Relaxed structures: PbAl2SnO6

The amount of P in PbAl2SnO6 was varied, by putting it in place of one O atom (site 1 of 2) in cells of 20 and 10 atoms. In each cell the atoms and the lattice relaxed.

P substituting for O (site 1 of 2) in PbAl2SnO6 (R3), 8.33% P, spin-polarized, relaxed in PBE (VASP):
20
Lattice="-5.5167 0.0416 -0.251 2.7236 4.6113 0.2399 2.3108 1.297 -9.4556" pbc="T T T"
Al -0.404 2.948 -8.775
O 0.559 1.625 -7.794
O -2.118 2.681 -7.79
O 0.321 4.465 -7.665
Sn 2.373 4.442 -6.929
Al -3.043 1.359 -6.577
O -1.695 4.9 -5.675
O 2.063 2.91 -5.404
O 1.175 5.356 -5.35
Pb -0.45 2.886 -5.115
Al 2.303 4.225 -4.033
O -2.043 3.219 -3.323
P 0.58 1.399 -2.892
O 0.904 4.291 -2.737
Sn -2.592 1.56 -2.292
Al 0.2 3.199 -1.271
O -2.927 0.186 -0.678
O -1.335 2.276 -0.687
O -3.88 2.655 -0.556
Pb -5.403 0.131 -0.454

P substituting for O (site 1 of 2) in PbAl2SnO6 (R3), 16.7% P, relaxed in PBE (VASP):
10
Lattice="5.6867 -0.0442 0.4979 -2.8061 -4.6814 -0.5774 -0.4577 2.8077 -4.7437" pbc="T T T"
Al -0.558 -0.466 -4.411
O 0.655 -1.566 -3.535
P 0.457 1.277 -2.803
Sn 0.074 -3.263 -2.595
O 3.712 -0.471 -2.61
Al 2.941 -1.591 -1.262
O 1.302 -2.524 -0.932
O -1.285 -2.137 -0.801
O 2.467 0.019 -0.412
Pb -0.064 -0.099 -0.343
